Relaxed structures from a DFT study of interstitial F in C (Fd-3m)

They can include metastable forms and reference structures, such as a clean host or a free molecule. Learned potentials proposed many of the starting structures, and made any amorphous part.

A periodic cell (C280F, net moment 1 μB), relaxed in r2SCAN with forces of up to 0.14 eV/Å left:
281
Lattice="0 -7.1195 10.6792 -7.1195 -10.6792 0 10.6792 0 -7.1195" pbc="T T T"
C 4.01 -10.231 -6.678
C 9.347 -1.331 -6.675
C 3.117 -9.342 -5.787
C 4.893 -7.559 -5.78
C 6.674 -5.763 -5.767
C 8.453 -3.992 -5.776
C 8.455 -0.441 -5.783
C 2.228 -10.231 -4.894
C 4.005 -8.451 -4.893
C 5.783 -6.667 -4.889
C 7.559 -4.878 -4.883
C 5.777 -3.107 -4.893
C 9.345 -3.107 -4.891
C 7.565 -1.329 -4.89
C 3.116 -11.121 -4.002
C 1.344 -9.337 -4
C 4.892 -9.342 -4.003
C 3.117 -7.561 -4.003
C 6.669 -7.56 -4.002
C 4.892 -5.781 -4.004
C 6.669 -3.992 -3.999
C 4.871 -2.215 -4.012
C 8.454 -2.218 -4.001
C 6.681 -0.435 -3.995
C 2.227 -12.011 -3.111
C 0.46 -10.223 -3.104
C 4.005 -10.233 -3.112
C 5.781 -8.453 -3.114
C 2.232 -8.448 -3.11
C 4.005 -6.671 -3.113
C 7.558 -6.671 -3.115
C 0.469 -6.649 -3.108
C 2.227 -4.892 -3.118
C 5.781 -4.888 -3.114
C 3.999 -3.113 -3.125
C 7.559 -3.103 -3.111
C 5.782 -1.305 -3.11
C 3.103 -2.219 -2.261
C 3.116 -12.906 -2.223
C 1.343 -11.119 -2.218
C 4.893 -11.127 -2.224
C -0.399 -9.313 -2.196
C 3.119 -9.341 -2.221
C 4.894 -7.562 -2.223
C 1.351 -7.549 -2.216
C -0.435 -5.767 -2.216
C 3.117 -5.778 -2.224
C 6.671 -5.781 -2.226
C 1.328 -4.007 -2.229
C 4.891 -3.999 -2.229
C 8.45 -4 -2.225
C 6.67 -2.211 -2.222
C -2.139 -11.07 -2.144
C 2.225 -13.798 -1.336
C 0.451 -12.008 -1.328
C 4.005 -12.017 -1.333
C -1.267 -10.206 -1.267
C 2.232 -10.231 -1.33
C 5.781 -10.237 -1.335
C 4.007 -8.452 -1.332
C 7.556 -8.457 -1.338
C 0.473 -8.435 -1.316
C 2.235 -6.665 -1.329
C 5.783 -6.672 -1.335
C -1.316 -6.64 -1.313
C 0.45 -4.884 -1.329
C 4.006 -4.889 -1.336
C 7.561 -4.892 -1.336
C 2.224 -3.106 -1.345
C 5.781 -3.107 -1.339
C 4.006 -1.303 -1.345
C -3.081 -8.346 -1.225
C 3.114 -3.997 -0.451
C 1.338 -2.217 -0.451
C 4.893 -2.214 -0.453
C 3.117 -14.694 -0.449
C 1.337 -12.908 -0.446
C 4.895 -12.909 -0.444
C -3.996 -11.111 -0.44
C -0.412 -11.113 -0.412
C 3.117 -11.127 -0.444
C -2.197 -9.309 -0.393
C 1.35 -9.338 -0.433
C 4.894 -9.346 -0.444
C 3.12 -7.56 -0.442
C 6.67 -7.565 -0.446
C -3.996 -7.504 -0.39
C -0.432 -7.547 -0.43
C -2.221 -5.76 -0.428
C 1.339 -5.777 -0.441
C 4.894 -5.781 -0.445
C 8.45 -5.787 -0.448
C -0.443 -3.993 -0.441
C 6.672 -4.002 -0.447
C 0.443 -13.796 0.443
C 4.007 -13.804 0.44
C -1.332 -12.009 0.448
C 2.227 -12.022 0.442
C 5.783 -12.015 0.446
C 4.006 -10.237 0.444
C 2.233 -8.452 0.449
C 5.783 -8.455 0.445
C 4.006 -6.671 0.446
C 7.561 -6.677 0.443
C 2.226 -4.887 0.444
C 5.783 -4.893 0.444
C 9.343 -4.9 0.44
C 0.447 -3.106 0.445
C 4.003 -3.108 0.44
C 2.228 -1.329 0.444
C -3.107 -10.222 0.459
C 0.464 -10.232 0.462
C -4.891 -8.44 0.458
C -1.32 -8.435 0.473
C 0.451 -6.664 0.452
C -3.116 -6.636 0.478
C -1.333 -4.878 0.454
C 1.333 -14.691 1.331
C -4.006 -12.903 1.334
C -0.448 -12.908 1.334
C 3.116 -12.918 1.326
C -5.783 -11.121 1.334
C -2.224 -11.123 1.34
C 1.342 -11.132 1.334
C 4.893 -11.128 1.333
C -4.006 -9.337 1.342
C -0.439 -9.341 1.342
C 3.115 -9.35 1.333
C 6.672 -9.345 1.334
C 1.334 -7.563 1.334
C 4.893 -7.566 1.335
C 8.45 -7.566 1.334
C -2.23 -7.546 1.346
C -0.448 -5.775 1.338
C 3.113 -5.782 1.334
C 6.671 -5.787 1.334
C 10.236 -5.79 1.329
C 1.335 -3.998 1.334
C 4.892 -4.004 1.332
C -0.444 -2.218 1.336
C 4.01 -15.577 2.22
C -1.339 -13.799 2.224
C 2.223 -13.804 2.218
C -6.674 -12.011 2.226
C -3.118 -12.016 2.226
C 0.443 -12.023 2.22
C 4.001 -12.03 2.212
C 2.223 -10.252 2.212
C -4.897 -10.232 2.226
C -1.337 -10.235 2.225
C 5.784 -10.234 2.223
C 0.436 -8.457 2.216
C 4.002 -8.46 2.219
C 7.56 -8.454 2.227
C -3.12 -8.448 2.228
C -1.35 -6.667 2.22
C 2.22 -6.675 2.219
C 5.781 -6.677 2.226
C 9.344 -6.676 2.222
C 0.443 -4.888 2.223
C 4.002 -4.896 2.225
C 7.561 -4.899 2.224
C 2.224 -3.115 2.227
C 1.332 -16.466 3.115
C -0.451 -14.692 3.115
C 3.115 -14.689 3.111
C -5.785 -12.905 3.116
C -2.23 -12.911 3.116
C 1.329 -12.919 3.107
C 4.893 -12.902 3.115
C 3.111 -11.154 3.088
C -4.01 -11.126 3.115
C -0.453 -11.135 3.108
C 6.673 -11.118 3.119
C 1.32 -9.365 3.086
C 4.888 -9.352 3.108
C -2.237 -9.347 3.111
C 8.452 -9.34 3.117
C -0.478 -7.565 3.088
C 3.104 -7.575 3.101
C 6.668 -7.565 3.119
C -2.232 -5.775 3.117
C 1.323 -5.789 3.106
C 4.888 -5.791 3.116
C -0.447 -4.001 3.117
C 3.112 -4.011 3.119
C -1.342 -15.582 4.01
C 2.225 -15.575 4.003
C -3.119 -13.802 4.011
C 0.439 -13.804 4.001
C 4.003 -13.796 4.002
C -4.897 -12.017 4.006
C -1.342 -12.023 4.002
C 2.217 -12.035 3.989
C 5.784 -12.009 4.009
C 0.431 -10.251 3.99
C 3.997 -10.282 3.959
C -3.124 -10.239 4.002
C 7.562 -10.226 4.01
C -1.357 -8.461 3.991
C 2.194 -8.486 3.95
C 5.776 -8.454 4.011
C 0.389 -6.683 3.953
C 3.994 -6.685 4.003
C 7.561 -6.675 4.01
C -1.342 -4.89 4.006
C 2.221 -4.906 4.009
C 0.445 -3.117 4.007
C 3.095 -9.424 4.814
C 1.235 -7.592 4.795
C -0.449 -16.462 4.904
C -2.23 -14.696 4.906
C 1.336 -14.685 4.893
C -4.009 -12.91 4.897
C -0.453 -12.915 4.891
C 3.112 -12.91 4.889
C 1.317 -11.156 4.874
C -2.239 -11.134 4.89
C 4.889 -11.128 4.888
C -0.48 -9.365 4.875
C -4.012 -9.347 4.894
C 6.669 -9.337 4.9
C -2.237 -7.567 4.889
C 4.867 -7.569 4.905
C -0.459 -5.79 4.884
C 3.097 -5.826 4.898
C 1.335 -4.013 4.899
C 3.962 -8.543 5.699
C 2.104 -6.758 5.655
C -3.112 -15.586 5.821
C 0.453 -15.567 5.791
C -4.893 -13.8 5.789
C -1.335 -13.794 5.791
C 2.226 -13.794 5.784
C -3.122 -12.02 5.785
C 0.432 -12.03 5.777
C 4.002 -12.018 5.779
C -1.357 -10.251 5.776
C 2.196 -10.289 5.754
C 0.387 -8.488 5.751
C -1.346 -6.679 5.777
C 5.784 -6.667 5.817
C 0.447 -4.909 5.782
C 2.717 -8.002 6.249
C 1.245 -9.436 6.65
C -2.114 -16.364 6.741
C -4 -14.684 6.69
C -0.405 -14.643 6.687
C -2.232 -12.907 6.68
C 1.342 -12.896 6.674
C -0.477 -11.152 6.67
C -4.009 -11.127 6.675
C 3.108 -11.133 6.664
C -2.236 -9.35 6.67
C -0.462 -7.577 6.661
C 1.336 -5.823 6.66
F 3.351 -6.905 7.18
C 2.125 -8.569 7.493
C -4.861 -15.57 7.586
C -1.254 -15.493 7.596
C -3.11 -13.784 7.578
C -1.348 -12.022 7.566
C 0.394 -10.282 7.555
C -3.12 -10.236 7.564
C -1.345 -8.46 7.56
C 0.442 -6.686 7.552
C -2.817 -17.05 7.866
C -0.455 -9.35 8.448
C 1.347 -7.571 8.417
C -5.777 -14.686 8.456
C -2.195 -14.628 8.492
C -4.005 -12.896 8.463
C -2.229 -11.121 8.457
C -3.917 -16.313 8.611
C -1.338 -10.229 9.347
C 0.453 -8.451 9.333
C -4.855 -17.333 9.35
C -4.891 -13.782 9.356
C -3.115 -12.004 9.352
C -5.776 -16.457 10.233
C -0.441 -7.562 10.228

A periodic cell (C128F, charge +1), relaxed in HSE06:
129
Lattice="7.1195 -7.1195 0 7.1195 0 7.1195 0 -7.1195 7.1195" pbc="T T T"
F 6.787 -6.959 0.181
C 4.905 -4.003 1.336
C 3.119 -2.222 1.333
C 1.418 -0.406 1.399
C 6.762 -5.633 1.484
C 7.564 -8.429 2.213
C 5.822 -6.654 2.238
C 4.012 -4.897 2.221
C 2.223 -3.114 2.218
C 6.689 -7.553 3.121
C 4.905 -5.782 3.116
C 3.114 -4.009 3.109
C 1.332 -2.222 3.105
C 4.888 -2.233 3.097
C 3.122 -0.438 3.119
C 8.485 -5.753 3.16
C 6.685 -3.965 3.154
C 7.563 -10.235 4.002
C 9.336 -8.453 3.997
C 5.795 -8.449 4.006
C 4.012 -6.672 4.007
C 7.577 -6.663 4.016
C 2.223 -4.9 4.004
C 5.79 -4.892 4.009
C 3.996 -3.123 3.995
C 4.825 -0.468 4.817
C 6.683 -9.341 4.896
C 4.906 -7.56 4.896
C 8.459 -7.562 4.897
C 3.118 -5.786 4.897
C 6.682 -5.781 4.9
C 10.245 -5.781 4.904
C 1.332 -4.013 4.896
C 4.888 -4.021 4.885
C 8.463 -3.992 4.91
C 6.657 -2.257 4.862
C 3.092 -2.239 4.88
C 7.563 -12.024 5.807
C 5.795 -10.231 5.789
C 9.336 -10.241 5.785
C 7.569 -8.451 5.787
C 11.085 -8.479 5.758
C 4.016 -8.449 5.788
C 2.234 -6.671 5.802
C 5.79 -6.672 5.788
C 9.347 -6.673 5.787
C 4.003 -4.898 5.786
C 7.569 -4.892 5.788
C 5.764 -3.148 5.769
C 6.422 -0.733 6.385
C 4.822 -2.303 6.649
C 6.689 -11.116 6.685
C 4.905 -9.341 6.678
C 8.459 -9.341 6.676
C 3.129 -7.558 6.679
C 6.682 -7.561 6.676
C 10.232 -7.571 6.667
C 4.901 -5.783 6.676
C 8.461 -5.783 6.676
C 12.025 -5.812 6.668
C 1.415 -5.721 6.709
C 3.12 -4.001 6.68
C 6.675 -4.011 6.671
C 10.246 -4.004 6.681
C 8.451 -2.22 6.681
C 12.803 -8.583 7.495
C 5.822 -12 7.583
C 9.393 -11.964 7.588
C 11.101 -10.257 7.561
C 4.012 -10.231 7.565
C 7.577 -10.221 7.574
C 9.347 -8.451 7.565
C 2.235 -8.434 7.568
C 5.791 -8.45 7.566
C 4.017 -6.667 7.571
C 7.57 -6.672 7.566
C 11.128 -6.682 7.556
C 5.788 -4.895 7.566
C 9.351 -4.896 7.564
C 7.566 -3.119 7.559
C 7.86 -13.523 7.833
C 12.023 -7.572 8.427
C 6.671 -2.229 8.424
C 8.484 -11.078 8.486
C 6.681 -9.338 8.457
C 10.244 -9.335 8.456
C 4.902 -7.562 8.455
C 8.461 -7.562 8.455
C 3.151 -5.763 8.474
C 6.681 -5.784 8.454
C 10.245 -5.786 8.451
C 4.901 -4.003 8.455
C 8.459 -4.006 8.451
C 5.79 -10.229 9.346
C 12.909 -10.23 9.342
C 4.004 -8.452 9.339
C 7.57 -8.45 9.345
C 11.138 -8.447 9.342
C 5.788 -6.672 9.343
C 9.351 -6.673 9.342
C 7.568 -4.894 9.343
C 9.396 -13.769 9.394
C 11.145 -12.001 9.357
C 7.603 -11.916 9.441
C 9.365 -10.204 9.362
C 10.251 -11.11 10.247
C 8.463 -9.328 10.246
C 12.028 -9.336 10.235
C 6.676 -7.567 10.226
C 10.246 -7.557 10.234
C 4.902 -5.783 10.236
C 8.46 -5.787 10.231
C 6.68 -4.005 10.232
C 11.102 -13.796 11.103
C 12.909 -12.015 11.128
C 7.568 -10.223 11.134
C 11.137 -10.226 11.132
C 5.764 -8.468 11.09
C 9.354 -8.443 11.132
C 7.567 -6.678 11.118
C 9.365 -11.996 11.153
C 12.028 -11.123 12.021
C 10.245 -9.336 12.022
C 8.451 -7.558 12.017
C 6.671 -5.814 12.008
C 12.807 -13.86 12.777
C 11.139 -12.015 12.912
C 9.354 -10.226 12.914
C 7.556 -8.503 12.855

A periodic cell (C128F, net moment 1 μB), relaxed in HSE06:
129
Lattice="7.1195 -7.1195 0 7.1195 0 7.1195 0 -7.1195 7.1195" pbc="T T T"
C 6.667 -5.783 1.332
C 4.88 -4 1.332
C 3.096 -2.216 1.305
C 1.342 -0.441 1.306
C 7.567 -8.437 2.222
C 5.774 -6.67 2.225
C 3.992 -4.891 2.225
C 2.218 -3.103 2.222
C 6.669 -7.554 3.116
C 4.881 -5.784 3.116
C 8.449 -5.778 3.113
C 3.104 -4.001 3.115
C 6.656 -4.006 3.11
C 1.333 -2.211 3.115
C 4.873 -2.218 3.104
C 3.112 -0.429 3.121
C 7.563 -10.22 4.015
C 5.775 -8.438 4.016
C 9.338 -8.444 4.007
C 3.987 -6.676 4.005
C 7.556 -6.67 4.006
C 2.218 -4.894 4.013
C 5.766 -4.897 4.008
C 3.986 -3.112 4.006
C 6.667 -9.332 4.903
C 4.866 -7.557 4.907
C 8.448 -7.556 4.898
C 3.092 -5.815 4.901
C 6.661 -5.783 4.899
C 10.225 -5.777 4.9
C 1.332 -4.001 4.904
C 4.875 -4.01 4.9
C 8.431 -4.022 4.885
C 3.106 -2.218 4.899
C 6.635 -2.234 4.88
C 4.883 -0.438 4.897
C 3.964 -8.524 5.713
C 2.101 -6.743 5.664
C 7.562 -12.013 5.794
C 5.774 -10.221 5.795
C 9.339 -10.23 5.791
C 7.557 -8.445 5.79
C 11.113 -8.447 5.787
C 5.773 -6.663 5.813
C 9.335 -6.667 5.788
C 3.994 -4.902 5.817
C 7.547 -4.895 5.787
C 5.76 -3.116 5.785
C 2.708 -7.995 6.25
C 6.667 -11.119 6.679
C 4.868 -9.331 6.674
C 8.448 -9.338 6.678
C 6.671 -7.552 6.681
C 10.225 -7.558 6.677
C 1.332 -5.809 6.666
C 8.446 -5.779 6.677
C 12.005 -5.779 6.676
C 4.984 -5.694 6.735
C 3.114 -3.996 6.688
C 6.672 -3.988 6.681
C 10.218 -4.008 6.67
C 8.372 -2.293 6.658
C 4.883 -2.216 6.678
C 6.657 -0.446 6.668
F 3.31 -6.881 7.198
C 2.123 -8.552 7.504
C 7.555 -13.795 7.557
C 5.773 -12.009 7.565
C 9.364 -12.001 7.583
C 3.988 -10.231 7.558
C 7.553 -10.227 7.564
C 11.121 -10.218 7.576
C 5.768 -8.424 7.566
C 9.333 -8.447 7.567
C 12.892 -8.446 7.565
C 7.56 -6.661 7.572
C 11.113 -6.669 7.566
C 9.333 -4.891 7.566
C 5.834 -4.827 7.591
C 7.529 -3.129 7.564
C 4.266 -6.384 7.845
C 6.655 -9.335 8.448
C 8.448 -11.121 8.452
C 10.225 -9.334 8.457
C 8.444 -7.557 8.454
C 12.005 -7.558 8.456
C 4.956 -7.513 8.522
C 6.697 -5.756 8.478
C 10.224 -5.78 8.455
C 4.912 -3.952 8.486
C 8.447 -3.996 8.456
C 6.672 -2.208 8.457
C 3.189 -5.633 8.607
C 7.554 -12.012 9.34
C 5.766 -10.229 9.338
C 9.331 -10.227 9.342
C 3.989 -8.423 9.334
C 7.543 -8.448 9.335
C 11.113 -8.445 9.345
C 9.333 -6.668 9.343
C 9.369 -13.77 9.352
C 11.145 -11.913 9.441
C 12.911 -10.198 9.362
C 5.818 -6.646 9.394
C 7.574 -4.876 9.36
C 8.429 -9.35 10.21
C 12.008 -9.325 10.244
C 6.661 -7.554 10.235
C 10.217 -7.565 10.227
C 8.447 -5.78 10.238
C 6.678 -3.985 10.249
C 10.229 -11.086 10.265
C 4.908 -5.748 10.28
C 11.12 -13.779 11.136
C 9.332 -12.009 11.125
C 7.54 -10.239 11.114
C 11.115 -10.234 11.118
C 5.757 -8.45 11.115
C 9.306 -8.471 11.081
C 7.519 -6.672 11.095
C 12.909 -11.992 11.153
C 8.359 -7.58 11.929
C 12.007 -11.11 12.026
C 10.213 -9.393 11.959
C 6.668 -5.778 12.021
C 12.891 -13.789 12.906
C 11.114 -12.009 12.908
C 9.31 -10.271 12.884
C 7.505 -8.475 12.878

A periodic cell (C128F, charge -1), relaxed in HSE06:
129
Lattice="7.1195 -7.1195 0 7.1195 0 7.1195 0 -7.1195 7.1195" pbc="T T T"
C 6.668 -5.783 1.331
C 4.878 -3.997 1.33
C 3.094 -2.204 1.302
C 1.346 -0.441 1.308
C 7.568 -8.435 2.221
C 5.774 -6.669 2.227
C 3.991 -4.889 2.226
C 2.219 -3.098 2.22
C 6.668 -7.556 3.118
C 4.878 -5.785 3.118
C 8.451 -5.78 3.111
C 3.102 -3.999 3.116
C 6.656 -4.005 3.11
C 1.333 -2.21 3.114
C 4.873 -2.214 3.104
C 3.114 -0.427 3.119
C 7.563 -10.218 4.016
C 5.771 -8.436 4.02
C 9.339 -8.442 4.006
C 3.985 -6.677 4.011
C 7.554 -6.668 4.006
C 2.219 -4.896 4.017
C 5.764 -4.896 4.008
C 3.988 -3.111 4.005
C 6.665 -9.33 4.904
C 4.863 -7.56 4.914
C 8.446 -7.555 4.897
C 3.091 -5.816 4.91
C 6.657 -5.783 4.902
C 10.225 -5.775 4.899
C 1.332 -4 4.904
C 4.874 -4.01 4.902
C 8.433 -4.025 4.886
C 3.106 -2.218 4.897
C 6.632 -2.232 4.882
C 4.884 -0.437 4.897
C 3.95 -8.524 5.711
C 2.105 -6.744 5.679
C 7.565 -12.013 5.796
C 5.771 -10.216 5.796
C 9.339 -10.229 5.792
C 7.555 -8.443 5.791
C 11.113 -8.447 5.787
C 5.769 -6.66 5.815
C 9.334 -6.666 5.787
C 3.996 -4.903 5.818
C 7.545 -4.894 5.786
C 5.762 -3.116 5.785
C 2.63 -8.053 6.188
C 6.667 -11.117 6.677
C 4.863 -9.323 6.671
C 8.446 -9.337 6.678
C 6.667 -7.55 6.684
C 10.224 -7.557 6.678
C 1.339 -5.807 6.668
C 8.445 -5.777 6.677
C 12.005 -5.777 6.675
C 4.988 -5.685 6.741
C 3.115 -3.997 6.688
C 6.674 -3.987 6.684
C 10.215 -4.006 6.666
C 8.379 -2.282 6.652
C 4.884 -2.217 6.678
C 6.655 -0.447 6.666
F 3.39 -6.94 7.179
C 2.12 -8.543 7.5
C 7.558 -13.794 7.559
C 5.774 -12.008 7.565
C 9.366 -12.007 7.582
C 3.986 -10.224 7.557
C 7.553 -10.228 7.565
C 11.121 -10.218 7.576
C 5.766 -8.422 7.569
C 9.333 -8.447 7.568
C 12.893 -8.446 7.567
C 7.561 -6.661 7.573
C 11.113 -6.667 7.567
C 9.333 -4.887 7.566
C 5.836 -4.823 7.588
C 7.525 -3.13 7.564
C 4.275 -6.374 7.856
C 6.655 -9.333 8.449
C 8.45 -11.124 8.453
C 10.225 -9.335 8.459
C 8.444 -7.557 8.457
C 12.004 -7.559 8.457
C 4.967 -7.504 8.532
C 6.7 -5.755 8.478
C 10.222 -5.779 8.456
C 4.912 -3.952 8.487
C 8.446 -3.992 8.455
C 6.673 -2.21 8.457
C 3.189 -5.642 8.597
C 9.368 -13.771 9.347
C 7.553 -12.013 9.34
C 5.764 -10.227 9.339
C 9.33 -10.23 9.343
C 3.993 -8.419 9.331
C 7.543 -8.448 9.337
C 11.114 -8.446 9.349
C 9.332 -6.668 9.347
C 11.137 -11.918 9.435
C 12.91 -10.195 9.363
C 5.825 -6.647 9.399
C 7.576 -4.874 9.36
C 8.432 -9.349 10.208
C 12.008 -9.33 10.247
C 10.215 -7.568 10.229
C 6.666 -7.55 10.239
C 8.445 -5.778 10.241
C 10.23 -11.09 10.263
C 4.909 -5.748 10.279
C 6.679 -3.983 10.25
C 11.12 -13.778 11.136
C 9.331 -12.009 11.124
C 7.539 -10.24 11.113
C 11.118 -10.243 11.112
C 9.305 -8.475 11.08
C 5.76 -8.449 11.116
C 7.517 -6.67 11.097
C 12.909 -11.992 11.155
C 8.368 -7.584 11.941
C 12.007 -11.108 12.022
C 10.208 -9.387 11.967
C 6.671 -5.777 12.02
C 12.892 -13.787 12.907
C 11.114 -12.006 12.907
C 9.307 -10.275 12.879
C 7.499 -8.475 12.877

A periodic cell (C128F, charge +1), relaxed in DD-RSH-CAM:
129
Lattice="7.1195 -7.1195 0 7.1195 0 7.1195 0 -7.1195 7.1195" pbc="T T T"
F 6.799 -6.964 0.176
C 4.906 -4.005 1.336
C 3.119 -2.222 1.333
C 1.419 -0.404 1.4
C 6.762 -5.633 1.485
C 7.563 -8.428 2.214
C 5.823 -6.656 2.237
C 4.011 -4.897 2.221
C 2.223 -3.114 2.219
C 6.689 -7.553 3.122
C 4.906 -5.783 3.114
C 3.114 -4.009 3.109
C 1.331 -2.222 3.104
C 4.888 -2.234 3.097
C 3.123 -0.439 3.12
C 8.485 -5.753 3.161
C 6.685 -3.964 3.154
C 7.562 -10.234 4.003
C 9.335 -8.453 3.997
C 5.794 -8.449 4.007
C 4.013 -6.673 4.006
C 7.577 -6.664 4.017
C 2.223 -4.899 4.004
C 5.789 -4.893 4.009
C 3.997 -3.123 3.995
C 4.825 -0.469 4.817
C 6.683 -9.342 4.896
C 4.905 -7.56 4.897
C 8.459 -7.562 4.898
C 3.118 -5.786 4.896
C 6.682 -5.781 4.901
C 10.244 -5.781 4.904
C 1.331 -4.014 4.896
C 4.888 -4.022 4.884
C 8.464 -3.992 4.911
C 6.656 -2.256 4.862
C 3.092 -2.24 4.879
C 7.562 -12.024 5.808
C 5.794 -10.231 5.789
C 9.334 -10.241 5.784
C 7.568 -8.451 5.787
C 11.082 -8.48 5.758
C 4.015 -8.449 5.789
C 2.234 -6.671 5.804
C 5.791 -6.672 5.787
C 9.347 -6.673 5.787
C 4.004 -4.9 5.786
C 7.57 -4.893 5.789
C 5.764 -3.15 5.769
C 6.422 -0.726 6.391
C 4.823 -2.303 6.648
C 6.689 -11.116 6.684
C 4.905 -9.341 6.677
C 8.459 -9.341 6.676
C 3.13 -7.558 6.68
C 6.682 -7.562 6.676
C 10.231 -7.571 6.667
C 4.903 -5.783 6.676
C 8.461 -5.783 6.676
C 12.025 -5.813 6.668
C 1.415 -5.719 6.711
C 3.121 -4 6.679
C 6.676 -4.011 6.671
C 10.246 -4.004 6.681
C 8.45 -2.22 6.682
C 12.801 -8.583 7.495
C 5.823 -12.002 7.582
C 9.395 -11.964 7.589
C 11.102 -10.256 7.562
C 4.013 -10.232 7.565
C 7.576 -10.221 7.574
C 5.791 -8.45 7.566
C 9.346 -8.451 7.565
C 2.235 -8.433 7.568
C 4.018 -6.667 7.571
C 7.57 -6.672 7.565
C 11.127 -6.682 7.556
C 5.789 -4.895 7.566
C 9.351 -4.895 7.565
C 7.566 -3.12 7.56
C 7.854 -13.523 7.833
C 12.023 -7.571 8.425
C 6.672 -2.229 8.424
C 8.484 -11.077 8.485
C 6.682 -9.337 8.457
C 10.243 -9.335 8.456
C 4.903 -7.562 8.454
C 8.461 -7.561 8.454
C 3.152 -5.764 8.474
C 6.681 -5.784 8.454
C 10.244 -5.786 8.452
C 4.902 -4.003 8.455
C 8.46 -4.006 8.452
C 5.789 -10.229 9.345
C 12.909 -10.23 9.342
C 4.004 -8.452 9.338
C 7.57 -8.449 9.345
C 11.138 -8.447 9.342
C 5.789 -6.672 9.342
C 9.351 -6.673 9.342
C 7.568 -4.895 9.343
C 9.397 -13.769 9.395
C 11.145 -12 9.357
C 7.604 -11.915 9.442
C 9.364 -10.205 9.362
C 10.252 -11.109 10.248
C 8.463 -9.327 10.246
C 12.028 -9.336 10.234
C 6.676 -7.567 10.226
C 10.245 -7.557 10.234
C 4.902 -5.783 10.235
C 8.46 -5.786 10.231
C 6.681 -4.005 10.232
C 11.103 -13.795 11.103
C 12.909 -12.015 11.127
C 7.568 -10.222 11.135
C 11.137 -10.225 11.132
C 5.764 -8.469 11.089
C 9.353 -8.444 11.132
C 7.566 -6.678 11.117
C 9.365 -11.995 11.153
C 12.028 -11.123 12.021
C 10.245 -9.335 12.022
C 8.45 -7.556 12.017
C 6.672 -5.814 12.008
C 12.806 -13.861 12.777
C 11.139 -12.015 12.911
C 9.354 -10.225 12.914
C 7.554 -8.503 12.855

A periodic cell (C128F, net moment 1 μB), relaxed in DD-RSH-CAM:
129
Lattice="7.1195 -7.1195 0 7.1195 0 7.1195 0 -7.1195 7.1195" pbc="T T T"
C 6.668 -5.783 1.331
C 4.88 -4.001 1.331
C 3.095 -2.214 1.305
C 1.343 -0.441 1.305
C 7.568 -8.437 2.221
C 5.775 -6.668 2.226
C 3.991 -4.89 2.225
C 2.218 -3.103 2.222
C 6.67 -7.554 3.116
C 4.88 -5.784 3.116
C 8.45 -5.78 3.113
C 3.104 -4.001 3.116
C 6.657 -4.006 3.109
C 1.334 -2.211 3.115
C 4.874 -2.216 3.104
C 3.114 -0.429 3.12
C 7.563 -10.22 4.014
C 5.775 -8.437 4.016
C 9.338 -8.443 4.007
C 3.987 -6.677 4.006
C 7.554 -6.668 4.007
C 2.217 -4.895 4.013
C 5.765 -4.896 4.007
C 3.988 -3.111 4.004
C 6.668 -9.331 4.903
C 4.866 -7.558 4.908
C 8.446 -7.556 4.897
C 3.091 -5.816 4.9
C 6.657 -5.783 4.9
C 10.226 -5.777 4.9
C 1.333 -4 4.903
C 4.874 -4.011 4.9
C 8.432 -4.02 4.886
C 3.106 -2.219 4.897
C 6.635 -2.234 4.881
C 4.883 -0.438 4.898
C 3.962 -8.52 5.716
C 2.1 -6.744 5.665
C 7.564 -12.012 5.793
C 5.774 -10.22 5.794
C 9.338 -10.228 5.791
C 7.556 -8.444 5.791
C 11.112 -8.447 5.787
C 5.771 -6.663 5.814
C 9.333 -6.667 5.787
C 3.992 -4.902 5.816
C 7.546 -4.895 5.786
C 5.761 -3.117 5.784
C 2.707 -7.993 6.252
C 6.668 -11.119 6.678
C 4.866 -9.332 6.673
C 8.447 -9.338 6.678
C 6.668 -7.553 6.682
C 10.224 -7.557 6.677
C 1.333 -5.809 6.666
C 8.445 -5.779 6.677
C 12.005 -5.779 6.676
C 4.98 -5.694 6.735
C 3.113 -3.995 6.688
C 6.672 -3.989 6.682
C 10.218 -4.007 6.67
C 8.37 -2.294 6.66
C 4.884 -2.217 6.677
C 6.657 -0.447 6.668
F 3.317 -6.885 7.195
C 2.122 -8.552 7.503
C 7.556 -13.795 7.557
C 5.775 -12.009 7.565
C 9.366 -12.002 7.585
C 3.987 -10.23 7.559
C 7.553 -10.228 7.565
C 11.121 -10.217 7.576
C 5.767 -8.427 7.566
C 9.334 -8.447 7.567
C 12.892 -8.447 7.566
C 7.56 -6.663 7.572
C 11.113 -6.668 7.567
C 9.333 -4.89 7.566
C 5.831 -4.828 7.588
C 7.528 -3.13 7.563
C 4.265 -6.385 7.846
C 6.656 -9.336 8.449
C 8.449 -11.121 8.454
C 10.226 -9.334 8.458
C 8.444 -7.558 8.455
C 12.005 -7.557 8.456
C 4.955 -7.513 8.521
C 6.696 -5.757 8.475
C 10.223 -5.779 8.455
C 4.912 -3.952 8.487
C 8.447 -3.996 8.456
C 6.673 -2.209 8.458
C 3.19 -5.634 8.608
C 7.555 -12.014 9.341
C 5.765 -10.229 9.338
C 9.331 -10.228 9.343
C 3.989 -8.424 9.332
C 7.543 -8.449 9.336
C 11.115 -8.445 9.346
C 9.332 -6.669 9.344
C 9.37 -13.77 9.351
C 11.143 -11.913 9.441
C 12.911 -10.197 9.362
C 5.817 -6.648 9.392
C 7.571 -4.877 9.357
C 8.431 -9.349 10.212
C 12.009 -9.326 10.245
C 6.662 -7.552 10.235
C 10.218 -7.565 10.226
C 8.445 -5.778 10.236
C 6.678 -3.985 10.248
C 10.23 -11.086 10.268
C 4.908 -5.749 10.278
C 11.12 -13.779 11.136
C 9.332 -12.01 11.127
C 7.539 -10.239 11.114
C 11.115 -10.234 11.119
C 9.307 -8.47 11.082
C 5.759 -8.45 11.116
C 7.52 -6.672 11.095
C 12.909 -11.993 11.152
C 8.358 -7.579 11.928
C 12.009 -11.111 12.025
C 10.215 -9.393 11.961
C 6.669 -5.777 12.021
C 12.891 -13.788 12.907
C 11.114 -12.008 12.908
C 9.309 -10.269 12.885
C 7.505 -8.475 12.878
